Relaxed structures from a DFT study of interstitial Mn in Si (Fd-3m)

They can include metastable forms and reference structures, such as a clean host or a free molecule. Learned potentials proposed many of the starting structures, and made any amorphous part.

A periodic cell (MnSi54, charge +3), relaxed in r2SCAN with forces of up to 0.23 eV/Å left:
55
Lattice="8.1665 -8.1665 0 8.1665 0 8.1665 0 -8.1665 8.1665" pbc="T T T"
Si 7.472 -6.124 2.04
Si 4.764 -3.415 2.039
Si 2.031 -0.691 2.059
Si 8.846 -10.21 3.427
Si 6.121 -7.486 3.387
Si 3.404 -4.767 3.388
Si 7.476 -8.839 4.767
Si 4.764 -6.125 4.758
Si 10.194 -6.11 4.784
Si 2.049 -3.413 4.768
Si 7.479 -3.408 4.769
Si 4.776 -0.692 4.781
Si 8.847 -12.918 6.137
Si 6.138 -10.21 6.132
Si 11.554 -10.208 6.132
Si 3.411 -7.478 6.114
Si 8.845 -7.501 6.134
Si 6.117 -4.771 6.112
Si 12.93 -6.126 7.44
Si 7.499 -11.556 7.489
Si 10.194 -8.86 7.49
Si 4.765 -8.837 7.481
Si 2.054 -6.125 7.484
Si 7.473 -6.126 7.482
Si 4.763 -3.413 7.479
Si 10.17 -3.365 7.569
Si 7.524 -0.72 7.569
Si 6.129 -12.926 8.801
Si 11.557 -12.915 8.849
Si 8.846 -10.209 8.846
Si 6.138 -7.5 8.85
Si 11.565 -7.49 8.804
Si 8.869 -15.625 8.855
Si 3.432 -10.186 8.853
Si 14.262 -10.232 8.852
Si 8.824 -4.794 8.854
Si 10.202 -11.561 10.197
Si 7.494 -8.853 10.198
Si 12.93 -8.837 10.203
Si 4.761 -6.127 10.187
Si 10.22 -6.128 10.207
Si 7.494 -3.396 10.222
Si 11.572 -15.647 11.547
Si 8.852 -12.916 11.539
Si 14.285 -12.939 11.549
Si 6.138 -10.203 11.538
Si 11.557 -10.213 11.54
Si 8.842 -7.5 11.543
Si 12.914 -11.558 12.95
Si 10.216 -8.842 12.937
Mn 12.934 -14.287 12.965
Si 7.5 -6.142 12.953
Si 14.359 -15.722 14.283
Si 11.503 -12.862 14.282
Si 8.848 -10.209 14.257

A periodic cell (MnSi54, charge +3, net moment 4 μB), relaxed in r2SCAN with forces of up to 0.11 eV/Å left:
55
Lattice="8.1665 -8.1665 0 8.1665 0 8.1665 0 -8.1665 8.1665" pbc="T T T"
Si 1.998 -0.724 2.005
Si 7.482 -6.13 2.05
Si 4.76 -3.406 2.051
Si 8.847 -10.209 3.423
Si 6.122 -7.484 3.397
Si 3.405 -4.767 3.396
Si 7.478 -8.841 4.76
Si 4.764 -6.125 4.758
Si 10.17 -6.122 4.77
Si 2.049 -3.41 4.76
Si 7.48 -3.408 4.768
Si 4.767 -0.718 4.77
Si 8.854 -12.915 6.134
Si 6.14 -10.203 6.134
Si 11.552 -10.216 6.135
Si 3.407 -7.482 6.108
Si 8.838 -7.504 6.135
Si 6.12 -4.769 6.108
Si 7.492 -11.564 7.495
Si 10.199 -8.856 7.496
Si 4.759 -8.839 7.475
Si 2.051 -6.13 7.475
Si 7.476 -6.12 7.476
Si 12.929 -6.127 7.535
Si 4.769 -3.412 7.475
Si 10.157 -3.352 7.545
Si 7.537 -0.732 7.546
Si 8.853 -15.623 8.841
Si 11.553 -12.914 8.83
Si 3.432 -10.203 8.841
Si 8.845 -10.21 8.849
Si 14.261 -10.214 8.842
Si 6.14 -7.503 8.83
Si 8.842 -4.794 8.841
Si 6.14 -12.915 8.85
Si 11.551 -7.505 8.851
Si 10.204 -11.566 10.205
Si 7.489 -8.851 10.205
Si 12.934 -8.844 10.218
Si 4.764 -6.124 10.16
Si 10.212 -6.121 10.218
Si 7.531 -3.359 10.169
Si 11.528 -15.694 11.499
Si 8.84 -12.917 11.55
Si 14.334 -12.887 11.499
Si 6.139 -10.214 11.55
Si 8.852 -7.501 11.55
Si 11.554 -10.203 11.55
Si 12.928 -11.534 12.934
Si 10.215 -8.841 12.934
Si 7.522 -6.128 12.935
Mn 12.927 -14.297 12.996
Si 14.359 -15.719 14.342
Si 11.503 -12.863 14.341
Si 8.847 -10.208 14.258

A periodic cell (MnSi54, charge +1, net moment 4 μB), relaxed in r2SCAN with forces of up to 0.13 eV/Å left:
55
Lattice="8.1665 -8.1665 0 8.1665 0 8.1665 0 -8.1665 8.1665" pbc="T T T"
Si 7.48 -6.127 2.039
Si 4.762 -3.408 2.04
Si 2.006 -0.714 2.02
Si 8.841 -10.214 3.426
Si 6.123 -7.484 3.405
Si 3.404 -4.766 3.404
Si 7.481 -8.841 4.76
Si 4.763 -6.125 4.757
Si 10.199 -6.122 4.77
Si 2.048 -3.407 4.759
Si 7.481 -3.407 4.759
Si 4.766 -0.69 4.771
Si 8.849 -12.921 6.137
Si 6.133 -10.204 6.139
Si 11.562 -10.208 6.137
Si 3.405 -7.484 6.121
Si 8.848 -7.495 6.136
Si 6.122 -4.767 6.121
Si 7.487 -11.568 7.486
Si 10.203 -8.853 7.489
Si 4.761 -8.844 7.475
Si 2.045 -6.126 7.473
Si 7.484 -6.123 7.473
Si 12.926 -6.131 7.473
Si 4.767 -3.405 7.474
Si 10.165 -3.366 7.531
Si 7.525 -0.725 7.532
Si 6.125 -12.929 8.843
Si 11.558 -12.92 8.833
Si 6.136 -7.499 8.834
Si 11.564 -7.493 8.845
Si 8.854 -15.633 8.853
Si 3.42 -10.202 8.854
Si 8.844 -10.212 8.852
Si 14.274 -10.221 8.859
Si 8.835 -4.782 8.858
Si 4.761 -6.129 10.145
Si 10.208 -11.568 10.198
Si 7.487 -8.849 10.198
Si 12.933 -8.841 10.205
Si 10.214 -6.123 10.204
Si 7.503 -3.388 10.199
Si 11.549 -15.676 11.505
Si 14.295 -12.922 11.538
Si 8.848 -12.924 11.561
Si 6.13 -10.208 11.561
Si 11.559 -10.202 11.556
Si 8.851 -7.497 11.556
Si 12.921 -11.529 12.931
Si 10.211 -8.843 12.926
Si 7.521 -6.136 12.932
Mn 12.932 -14.29 12.963
Si 14.365 -15.708 14.339
Si 11.519 -12.855 14.336
Si 8.847 -10.21 14.273

A periodic cell (MnSi54, charge -1, net moment 2 μB), relaxed in r2SCAN:
55
Lattice="8.1665 -8.1665 0 8.1665 0 8.1665 0 -8.1665 8.1665" pbc="T T T"
Si 7.487 -6.116 2.042
Si 4.773 -3.4 2.042
Si 2.036 -0.686 2.035
Si 8.844 -10.211 3.411
Si 6.126 -7.489 3.406
Si 3.401 -4.761 3.405
Si 10.214 -6.108 4.743
Si 7.488 -3.401 4.749
Si 4.779 -0.67 4.745
Si 7.486 -8.849 4.771
Si 4.764 -6.125 4.762
Si 2.041 -3.402 4.771
Si 8.835 -12.939 6.128
Si 6.113 -10.224 6.124
Si 11.58 -10.192 6.123
Si 3.4 -7.492 6.125
Si 8.861 -7.476 6.124
Si 6.128 -4.76 6.125
Si 7.485 -11.569 7.481
Si 4.769 -8.848 7.481
Si 10.211 -8.844 7.48
Si 2.044 -6.121 7.48
Si 7.484 -6.131 7.48
Si 12.936 -6.121 7.493
Si 4.757 -3.404 7.48
Si 10.193 -3.393 7.497
Si 7.496 -0.696 7.498
Si 6.126 -12.928 8.846
Si 8.848 -10.207 8.841
Si 11.571 -7.485 8.845
Si 8.847 -15.642 8.853
Si 11.567 -12.931 8.855
Si 3.412 -10.208 8.853
Si 14.278 -10.212 8.855
Si 6.125 -7.489 8.854
Si 8.842 -4.776 8.855
Si 10.205 -11.563 10.193
Si 7.491 -8.852 10.193
Si 12.921 -8.848 10.209
Si 4.763 -6.126 10.192
Si 10.207 -6.134 10.209
Si 7.484 -3.404 10.204
Si 11.554 -15.663 11.547
Si 8.858 -12.923 11.569
Si 14.301 -12.931 11.554
Si 6.13 -10.195 11.572
Si 11.565 -10.222 11.574
Si 8.837 -7.495 11.572
Mn 12.929 -14.288 12.914
Si 12.918 -11.581 12.916
Si 10.207 -8.851 12.917
Si 7.485 -6.139 12.917
Si 14.316 -15.674 14.339
Si 11.544 -12.91 14.339
Si 8.846 -10.21 14.282

A periodic cell (MnSi54, net moment 3 μB), relaxed in r2SCAN:
55
Lattice="8.1665 -8.1665 0 8.1665 0 8.1665 0 -8.1665 8.1665" pbc="T T T"
Si 7.481 -6.116 2.037
Si 4.771 -3.407 2.037
Si 2.036 -0.682 2.05
Si 8.846 -10.21 3.419
Si 6.122 -7.483 3.399
Si 3.405 -4.769 3.398
Si 7.479 -8.843 4.759
Si 4.764 -6.125 4.76
Si 10.193 -6.094 4.762
Si 2.047 -3.409 4.759
Si 7.491 -3.399 4.761
Si 4.792 -0.701 4.759
Si 8.842 -12.933 6.123
Si 6.121 -10.214 6.124
Si 11.57 -10.206 6.123
Si 3.401 -7.487 6.124
Si 8.851 -7.486 6.122
Si 6.127 -4.763 6.124
Si 12.929 -6.124 7.429
Si 7.485 -11.57 7.474
Si 4.764 -8.847 7.477
Si 10.21 -8.846 7.473
Si 2.042 -6.123 7.476
Si 7.486 -6.127 7.476
Si 4.763 -3.403 7.476
Si 10.176 -3.37 7.542
Si 7.515 -0.71 7.542
Si 6.118 -12.935 8.826
Si 11.563 -12.923 8.841
Si 8.847 -10.208 8.836
Si 6.132 -7.495 8.841
Si 11.576 -7.482 8.827
Si 8.86 -15.635 8.866
Si 3.418 -10.193 8.868
Si 14.275 -10.223 8.867
Si 8.832 -4.781 8.866
Si 10.204 -11.564 10.189
Si 7.491 -8.853 10.189
Si 12.922 -8.844 10.204
Si 4.764 -6.125 10.159
Si 10.211 -6.135 10.202
Si 7.488 -3.402 10.215
Si 11.571 -15.655 11.558
Si 8.848 -12.913 11.563
Si 14.288 -12.934 11.56
Si 6.142 -10.21 11.563
Si 11.553 -10.209 11.565
Si 8.847 -7.505 11.564
Si 12.903 -11.555 12.929
Si 10.204 -8.851 12.928
Si 7.503 -6.155 12.928
Mn 12.932 -14.289 12.958
Si 14.362 -15.73 14.323
Si 11.493 -12.855 14.328
Si 8.846 -10.207 14.298

A periodic cell (MnSi54, charge +2, net moment 5 μB), relaxed in r2SCAN with forces of up to 0.15 eV/Å left:
55
Lattice="8.1665 -8.1665 0 8.1665 0 8.1665 0 -8.1665 8.1665" pbc="T T T"
Si 7.481 -6.13 2.044
Si 4.759 -3.408 2.044
Si 1.994 -0.728 1.991
Si 8.848 -10.208 3.43
Si 6.121 -7.483 3.405
Si 3.406 -4.768 3.405
Si 7.478 -8.841 4.754
Si 4.764 -6.124 4.754
Si 10.169 -6.13 4.763
Si 2.049 -3.41 4.754
Si 7.479 -3.409 4.762
Si 4.759 -0.719 4.762
Si 8.856 -12.913 6.143
Si 6.142 -10.2 6.144
Si 11.551 -10.218 6.145
Si 3.408 -7.481 6.117
Si 8.836 -7.505 6.145
Si 6.12 -4.768 6.117
Si 7.492 -11.564 7.49
Si 10.2 -8.855 7.491
Si 4.759 -8.838 7.472
Si 2.051 -6.13 7.472
Si 7.476 -6.12 7.473
Si 12.929 -6.127 7.529
Si 4.769 -3.412 7.472
Si 10.162 -3.357 7.529
Si 7.532 -0.727 7.53
Si 8.849 -15.625 8.845
Si 11.554 -12.916 8.839
Si 3.43 -10.207 8.845
Si 14.264 -10.21 8.845
Si 6.139 -7.502 8.839
Si 8.845 -4.791 8.845
Si 6.141 -12.915 8.858
Si 8.845 -10.209 8.856
Si 11.551 -7.505 8.86
Si 10.204 -11.566 10.202
Si 7.489 -8.851 10.202
Si 12.936 -8.843 10.212
Si 4.764 -6.125 10.163
Si 10.212 -6.12 10.211
Si 7.536 -3.354 10.157
Si 11.518 -15.704 11.506
Si 14.344 -12.878 11.506
Si 8.841 -12.919 11.557
Si 6.136 -10.214 11.557
Si 11.556 -10.204 11.557
Si 8.852 -7.5 11.557
Si 12.934 -11.533 12.928
Si 10.215 -8.841 12.929
Si 7.523 -6.122 12.928
Mn 12.927 -14.295 12.972
Si 14.35 -15.712 14.345
Si 11.511 -12.872 14.345
Si 8.847 -10.208 14.262

A periodic cell (MnSi128, charge +1, net moment 4 μB), relaxed in r2SCAN:
129
Lattice="10.8887 -10.8887 0 10.8887 0 10.8887 0 -10.8887 10.8887" pbc="T T T"
Si 10.203 -8.846 2.044
Si 7.486 -6.129 2.044
Si 4.758 -3.401 2.043
Si 2.043 -0.685 2.043
Si 11.568 -12.931 3.404
Si 8.848 -10.207 3.407
Si 6.126 -7.485 3.407
Si 3.402 -4.765 3.404
Si 4.717 -0.726 4.729
Si 10.209 -11.57 4.764
Si 7.486 -8.847 4.766
Si 12.926 -8.845 4.766
Si 4.762 -6.124 4.765
Si 10.207 -6.125 4.763
Si 2.034 -3.41 4.763
Si 7.487 -3.406 4.766
Si 11.569 -15.652 6.138
Si 8.845 -12.927 6.125
Si 14.275 -12.946 6.139
Si 6.124 -10.208 6.124
Si 11.565 -10.204 6.124
Si 3.405 -7.488 6.126
Si 8.848 -7.485 6.123
Si 6.128 -4.768 6.124
Si 10.21 -14.281 7.487
Si 7.485 -11.566 7.486
Si 12.925 -11.563 7.485
Si 4.766 -8.847 7.486
Si 10.204 -8.847 7.486
Si 15.651 -8.848 7.492
Si 2.05 -6.123 7.487
Si 7.486 -6.128 7.486
Si 12.927 -6.127 7.483
Si 4.769 -3.408 7.484
Si 10.206 -3.406 7.484
Si 7.486 -0.681 7.492
Si 6.125 -12.928 8.845
Si 3.404 -10.207 8.845
Si 8.848 -10.21 8.848
Si 6.123 -7.485 8.848
Si 11.567 -7.485 8.843
Si 8.848 -4.766 8.844
Si 11.576 -18.362 8.856
Si 8.86 -15.644 8.856
Si 14.293 -15.647 8.851
Si 11.574 -12.927 8.851
Si 17.008 -12.927 8.851
Si 14.294 -10.212 8.851
Si 10.212 -17.01 10.211
Si 7.486 -14.287 10.205
Si 12.93 -14.291 10.211
Si 4.764 -11.569 10.206
Si 10.209 -11.569 10.208
Si 15.65 -11.571 10.21
Si 18.369 -8.853 10.205
Si 2.045 -8.847 10.205
Si 7.486 -8.847 10.204
Si 12.927 -8.845 10.202
Si 4.763 -6.123 10.207
Si 10.209 -6.125 10.207
Si 7.487 -3.405 10.202
Si 12.93 -3.403 10.211
Si 15.602 -6.082 10.26
Si 10.25 -0.731 10.26
Si 11.579 -21.085 11.581
Si 8.85 -18.372 11.562
Si 14.288 -18.37 11.566
Si 11.57 -15.651 11.571
Si 6.136 -15.641 11.58
Si 17.009 -15.647 11.564
Si 3.404 -12.928 11.566
Si 8.85 -12.932 11.566
Si 14.29 -12.93 11.569
Si 19.723 -12.948 11.587
Si 6.125 -10.207 11.563
Si 11.575 -10.213 11.564
Si 17.006 -10.213 11.566
Si 8.846 -7.486 11.564
Si 14.273 -7.498 11.587
Si 11.568 -4.765 11.568
Si 12.929 -17.013 12.929
Si 10.208 -14.292 12.93
Si 15.65 -14.29 12.929
Si 7.487 -11.569 12.92
Si 12.931 -11.571 12.93
Si 18.376 -11.563 12.933
Si 4.762 -8.846 12.92
Si 10.213 -8.848 12.918
Si 15.657 -8.845 12.934
Si 7.485 -6.121 12.919
Si 12.921 -6.122 12.939
Si 10.212 -3.411 12.938
Si 14.284 -21.084 14.283
Si 11.568 -18.371 14.29
Si 17.001 -18.361 14.276
Si 8.849 -15.653 14.289
Si 14.289 -15.651 14.287
Si 19.724 -15.651 14.29
Si 6.136 -12.937 14.283
Si 11.57 -12.932 14.288
Si 17.01 -12.926 14.286
Si 8.861 -10.22 14.275
Si 14.294 -10.211 14.286
Si 11.568 -7.497 14.291
Si 15.649 -17.01 15.646
Si 12.93 -14.291 15.65
Si 18.373 -14.282 15.649
Si 10.211 -11.572 15.646
Si 7.478 -8.856 15.595
Si 12.938 -8.848 15.649
Si 10.224 -6.106 15.636
Si 15.653 -11.568 15.651
Si 16.976 -21.135 16.935
Si 14.296 -18.371 17.009
Si 19.752 -18.355 16.985
Si 11.569 -15.652 17.007
Si 17.001 -15.641 16.999
Si 8.851 -12.926 17.008
Si 14.291 -12.929 17.007
Si 11.579 -10.22 16.998
Mn 18.371 -19.739 18.392
Si 18.361 -16.965 18.384
Si 15.651 -14.284 18.372
Si 12.936 -11.569 18.372
Si 10.254 -8.861 18.383
Si 14.282 -15.643 19.723
Si 11.578 -12.939 19.723
Si 19.819 -21.146 19.783
Si 16.964 -18.291 19.783

A periodic cell (MnSi128, charge -1, net moment 2 μB), relaxed in r2SCAN:
129
Lattice="10.8887 -10.8887 0 10.8887 0 10.8887 0 -10.8887 10.8887" pbc="T T T"
Si 10.206 -8.841 2.042
Si 7.492 -6.127 2.041
Si 4.767 -3.402 2.045
Si 2.043 -0.677 2.045
Si 11.569 -12.93 3.404
Si 8.847 -10.207 3.402
Si 6.125 -7.486 3.402
Si 3.403 -4.763 3.405
Si 10.208 -11.569 4.767
Si 7.486 -8.847 4.766
Si 12.934 -8.841 4.769
Si 4.764 -6.125 4.768
Si 10.211 -6.122 4.764
Si 2.041 -3.404 4.769
Si 7.493 -3.399 4.769
Si 4.754 -0.691 4.758
Si 11.57 -15.651 6.136
Si 8.846 -12.933 6.128
Si 14.289 -12.932 6.135
Si 6.124 -10.209 6.126
Si 11.573 -10.206 6.127
Si 3.4 -7.487 6.128
Si 8.849 -7.484 6.125
Si 6.126 -4.76 6.127
Si 10.204 -14.293 7.496
Si 7.485 -11.57 7.49
Si 12.932 -11.566 7.495
Si 4.763 -8.849 7.49
Si 10.209 -8.846 7.489
Si 15.65 -8.849 7.492
Si 2.04 -6.128 7.496
Si 7.487 -6.123 7.489
Si 12.934 -6.128 7.482
Si 4.768 -3.4 7.495
Si 10.205 -3.399 7.482
Si 7.486 -0.682 7.491
Si 11.558 -18.376 8.848
Si 8.847 -15.664 8.848
Si 14.291 -15.651 8.848
Si 6.124 -12.934 8.85
Si 11.569 -12.93 8.848
Si 17.014 -12.919 8.848
Si 3.398 -10.208 8.849
Si 8.848 -10.208 8.849
Si 14.302 -10.207 8.848
Si 6.125 -7.485 8.849
Si 11.573 -7.485 8.849
Si 8.848 -4.76 8.849
Si 10.21 -17.013 10.213
Si 7.493 -14.295 10.207
Si 12.931 -14.291 10.212
Si 4.765 -11.568 10.211
Si 10.21 -11.571 10.212
Si 15.652 -11.569 10.213
Si 12.934 -8.852 10.208
Si 2.039 -8.841 10.208
Si 7.486 -8.848 10.212
Si 18.374 -8.848 10.214
Si 4.763 -6.123 10.212
Si 10.208 -6.126 10.212
Si 15.643 -6.115 10.221
Si 7.481 -3.4 10.207
Si 12.931 -3.403 10.208
Si 10.218 -0.691 10.221
Si 11.571 -21.09 11.573
Si 8.845 -18.376 11.561
Si 14.291 -18.374 11.57
Si 6.131 -15.65 11.573
Si 11.568 -15.654 11.569
Si 17.014 -15.651 11.57
Si 3.403 -12.93 11.571
Si 8.847 -12.931 11.57
Si 14.293 -12.928 11.569
Si 19.729 -12.932 11.574
Si 6.126 -10.207 11.576
Si 11.57 -10.208 11.57
Si 17.015 -10.207 11.562
Si 8.846 -7.487 11.575
Si 14.289 -7.492 11.574
Si 11.57 -4.763 11.571
Si 12.93 -17.012 12.933
Si 10.21 -14.292 12.933
Si 15.651 -14.291 12.933
Si 7.494 -11.566 12.934
Si 12.931 -11.571 12.933
Si 18.369 -11.567 12.931
Si 10.206 -8.855 12.935
Si 15.655 -8.853 12.931
Si 4.767 -8.839 12.935
Si 7.479 -6.128 12.934
Si 12.929 -6.127 12.935
Si 10.205 -3.404 12.935
Si 14.292 -21.089 14.292
Si 11.569 -18.375 14.293
Si 17.015 -18.376 14.305
Si 8.846 -15.651 14.293
Si 14.293 -15.654 14.294
Si 19.727 -15.652 14.292
Si 6.133 -12.93 14.292
Si 11.568 -12.928 14.294
Si 17.015 -12.93 14.293
Si 8.846 -10.207 14.305
Si 14.292 -10.207 14.293
Si 11.569 -7.494 14.293
Si 10.217 -6.115 15.647
Si 15.651 -17.013 15.654
Si 12.93 -14.291 15.653
Si 18.368 -14.294 15.658
Si 10.21 -11.57 15.654
Si 15.65 -11.572 15.654
Si 12.928 -8.854 15.658
Si 7.486 -8.849 15.652
Si 16.99 -21.12 16.992
Si 14.304 -18.377 17.018
Si 19.759 -18.351 16.992
Si 11.57 -15.651 17.017
Si 17.016 -15.665 17.017
Si 8.845 -12.917 17.017
Si 14.291 -12.931 17.017
Si 11.558 -10.206 17.017
Mn 18.375 -19.735 18.369
Si 18.375 -17.012 18.38
Si 15.656 -14.295 18.371
Si 12.928 -11.566 18.371
Si 10.21 -8.847 18.379
Si 14.29 -15.65 19.73
Si 11.571 -12.931 19.73
Si 19.759 -21.12 19.762
Si 16.99 -18.351 19.761

A periodic cell (MnSi128, net moment 3 μB), relaxed in r2SCAN with forces of up to 0.12 eV/Å left:
129
Lattice="10.8887 -10.8887 0 10.8887 0 10.8887 0 -10.8887 10.8887" pbc="T T T"
Si 10.197 -8.844 2.036
Si 7.488 -6.136 2.035
Si 4.764 -3.391 2.056
Si 2.049 -0.679 2.053
Si 11.569 -12.93 3.406
Si 8.845 -10.207 3.402
Si 6.125 -7.487 3.402
Si 3.402 -4.764 3.406
Si 10.208 -11.568 4.764
Si 7.485 -8.848 4.765
Si 12.925 -8.841 4.765
Si 4.765 -6.126 4.765
Si 10.208 -6.125 4.763
Si 2.042 -3.403 4.766
Si 7.492 -3.409 4.763
Si 4.75 -0.691 4.764
Si 11.574 -15.647 6.138
Si 8.844 -12.928 6.125
Si 14.286 -12.935 6.137
Si 6.124 -10.209 6.125
Si 11.567 -10.206 6.126
Si 3.404 -7.49 6.124
Si 8.847 -7.485 6.125
Si 6.127 -4.766 6.124
Si 10.206 -14.286 7.488
Si 7.485 -11.569 7.488
Si 12.925 -11.567 7.488
Si 4.764 -8.849 7.488
Si 10.207 -8.846 7.488
Si 15.644 -8.829 7.502
Si 2.048 -6.126 7.487
Si 7.487 -6.126 7.488
Si 12.931 -6.126 7.485
Si 4.764 -3.41 7.487
Si 10.209 -3.402 7.484
Si 7.499 -0.712 7.498
Si 11.573 -18.368 8.848
Si 8.849 -15.655 8.844
Si 14.291 -15.653 8.849
Si 6.123 -12.931 8.847
Si 11.569 -12.93 8.849
Si 17.007 -12.936 8.848
Si 3.401 -10.21 8.846
Si 8.848 -10.209 8.849
Si 14.294 -10.211 8.845
Si 6.124 -7.485 8.848
Si 11.57 -7.485 8.847
Si 8.849 -4.763 8.846
Si 10.209 -17.014 10.202
Si 7.488 -14.292 10.203
Si 12.93 -14.291 10.208
Si 4.764 -11.568 10.21
Si 10.209 -11.57 10.21
Si 15.653 -11.571 10.201
Si 2.042 -8.846 10.206
Si 7.486 -8.847 10.207
Si 12.93 -8.85 10.204
Si 18.371 -8.845 10.157
Si 4.763 -6.124 10.209
Si 10.208 -6.126 10.21
Si 7.484 -3.405 10.206
Si 12.927 -3.399 10.214
Si 15.614 -6.087 10.266
Si 10.234 -0.708 10.257
Si 8.841 -18.381 11.541
Si 17.018 -10.203 11.541
Si 11.582 -21.087 11.585
Si 14.288 -18.372 11.567
Si 11.567 -15.654 11.562
Si 17.011 -15.65 11.567
Si 6.134 -15.634 11.588
Si 3.404 -12.927 11.573
Si 8.848 -12.934 11.566
Si 14.292 -12.928 11.562
Si 19.726 -12.945 11.586
Si 6.126 -10.207 11.571
Si 11.573 -10.21 11.566
Si 8.846 -7.488 11.571
Si 14.272 -7.495 11.589
Si 11.568 -4.766 11.572
Si 12.926 -17.012 12.927
Si 10.209 -14.296 12.927
Si 15.65 -14.288 12.927
Si 7.491 -11.57 12.928
Si 12.934 -11.571 12.927
Si 18.371 -11.559 12.924
Si 10.209 -8.852 12.928
Si 4.762 -8.843 12.927
Si 15.663 -8.85 12.924
Si 7.482 -6.124 12.927
Si 12.918 -6.126 12.946
Si 10.208 -3.412 12.942
Si 14.293 -21.085 14.297
Si 11.563 -18.373 14.285
Si 17.004 -18.365 14.286
Si 8.847 -15.66 14.284
Si 19.725 -15.655 14.297
Si 14.288 -15.65 14.286
Si 6.136 -12.924 14.3
Si 11.573 -12.935 14.285
Si 17.012 -12.924 14.285
Si 8.857 -10.217 14.29
Si 14.298 -10.21 14.284
Si 11.562 -7.497 14.301
Si 15.646 -17.008 15.648
Si 10.216 -11.578 15.646
Si 7.484 -8.846 15.609
Si 12.93 -14.292 15.653
Si 18.368 -14.287 15.653
Si 15.652 -11.569 15.652
Si 12.936 -8.855 15.651
Si 10.218 -6.111 15.653
Si 17.008 -21.115 16.991
Si 14.295 -18.371 17.011
Si 19.752 -18.369 16.991
Si 11.569 -15.653 17.014
Si 17.009 -15.657 17.011
Si 8.854 -12.932 17.006
Si 14.292 -12.931 17.014
Si 11.569 -10.215 17.006
Mn 18.375 -19.734 18.406
Si 18.356 -17.005 18.39
Si 15.653 -14.293 18.373
Si 12.929 -11.57 18.372
Si 10.238 -8.86 18.387
Si 19.805 -21.168 19.745
Si 14.284 -15.645 19.735
Si 11.57 -12.931 19.735
Si 16.935 -18.297 19.77

A periodic cell (MnSi128, charge +2, net moment 5 μB), relaxed in r2SCAN with forces of up to 0.15 eV/Å left:
129
Lattice="10.8887 -10.8887 0 10.8887 0 10.8887 0 -10.8887 10.8887" pbc="T T T"
Si 4.757 -3.403 2.042
Si 2.042 -0.688 2.042
Si 10.207 -8.85 2.054
Si 7.484 -6.126 2.053
Si 11.567 -12.929 3.405
Si 8.845 -10.207 3.411
Si 6.126 -7.488 3.411
Si 3.404 -4.766 3.405
Si 4.711 -0.733 4.712
Si 10.208 -11.569 4.765
Si 12.919 -8.85 4.766
Si 7.485 -8.848 4.77
Si 4.764 -6.125 4.765
Si 10.205 -6.127 4.766
Si 2.042 -3.403 4.759
Si 7.483 -3.413 4.766
Si 11.581 -15.641 6.141
Si 8.846 -12.924 6.127
Si 14.279 -12.943 6.142
Si 6.124 -10.209 6.125
Si 11.562 -10.207 6.127
Si 3.41 -7.487 6.127
Si 8.847 -7.486 6.125
Si 6.126 -4.771 6.128
Si 10.207 -14.282 7.485
Si 7.487 -11.564 7.487
Si 12.92 -11.568 7.485
Si 4.769 -8.847 7.487
Si 10.202 -8.848 7.487
Si 15.612 -8.846 7.485
Si 2.051 -6.127 7.485
Si 7.485 -6.131 7.487
Si 12.918 -6.125 7.49
Si 4.765 -3.413 7.485
Si 10.208 -3.415 7.491
Si 7.487 -0.72 7.486
Si 6.127 -12.923 8.846
Si 3.41 -10.206 8.846
Si 8.848 -10.21 8.85
Si 6.123 -7.484 8.85
Si 11.562 -7.489 8.846
Si 8.844 -4.771 8.846
Si 11.579 -18.362 8.861
Si 14.29 -15.652 8.854
Si 8.859 -15.643 8.861
Si 11.57 -12.932 8.854
Si 17.001 -12.94 8.861
Si 14.281 -10.221 8.861
Si 10.212 -17.01 10.214
Si 7.483 -14.282 10.209
Si 12.93 -14.292 10.212
Si 4.764 -11.569 10.209
Si 10.208 -11.57 10.209
Si 15.647 -11.574 10.214
Si 2.052 -8.85 10.209
Si 7.486 -8.847 10.203
Si 12.919 -8.846 10.209
Si 18.374 -8.848 10.248
Si 4.763 -6.125 10.209
Si 10.207 -6.126 10.208
Si 7.488 -3.413 10.209
Si 12.93 -3.404 10.216
Si 15.597 -6.07 10.264
Si 10.263 -0.737 10.265
Si 11.582 -21.081 11.584
Si 8.86 -18.362 11.581
Si 14.29 -18.368 11.571
Si 11.571 -15.65 11.573
Si 17.005 -15.652 11.571
Si 6.141 -15.64 11.583
Si 3.405 -12.928 11.567
Si 8.854 -12.931 11.571
Si 14.288 -12.934 11.574
Si 19.718 -12.943 11.584
Si 6.127 -10.206 11.562
Si 11.569 -10.216 11.571
Si 17 -10.222 11.581
Si 8.845 -7.488 11.563
Si 14.279 -7.504 11.583
Si 11.566 -4.767 11.567
Si 12.93 -17.012 12.932
Si 10.21 -14.292 12.932
Si 15.65 -14.292 12.933
Si 7.482 -11.569 12.921
Si 12.93 -11.572 12.933
Si 18.376 -11.569 12.943
Si 4.764 -8.851 12.921
Si 10.208 -8.844 12.921
Si 15.654 -8.846 12.943
Si 7.489 -6.125 12.921
Si 12.93 -6.119 12.931
Si 10.214 -3.403 12.931
Si 14.278 -21.081 14.279
Si 11.569 -18.368 14.292
Si 17 -18.361 14.279
Si 8.853 -15.652 14.292
Si 14.287 -15.65 14.291
Si 19.72 -15.64 14.28
Si 6.14 -12.943 14.279
Si 11.571 -12.934 14.291
Si 17.006 -12.931 14.293
Si 8.86 -10.222 14.279
Si 14.29 -10.215 14.293
Si 11.582 -7.501 14.28
Si 15.648 -17.01 15.649
Si 10.211 -11.573 15.649
Si 7.485 -8.847 15.612
Si 10.259 -6.074 15.602
Si 12.93 -14.292 15.652
Si 18.377 -14.282 15.655
Si 15.654 -11.568 15.655
Si 12.94 -8.845 15.655
Si 16.957 -21.153 16.954
Si 14.278 -18.36 17.001
Si 19.791 -18.319 16.956
Si 11.568 -15.653 17.006
Si 16.998 -15.641 17.001
Si 8.862 -12.944 17.001
Si 14.291 -12.931 17.007
Si 11.581 -10.223 17.001
Mn 18.372 -19.738 18.395
Si 18.373 -16.974 18.374
Si 15.653 -14.28 18.379
Si 12.942 -11.569 18.379
Si 10.247 -8.849 18.375
Si 14.277 -15.639 19.72
Si 11.583 -12.944 19.721
Si 19.799 -21.16 19.797
Si 16.951 -18.312 19.797
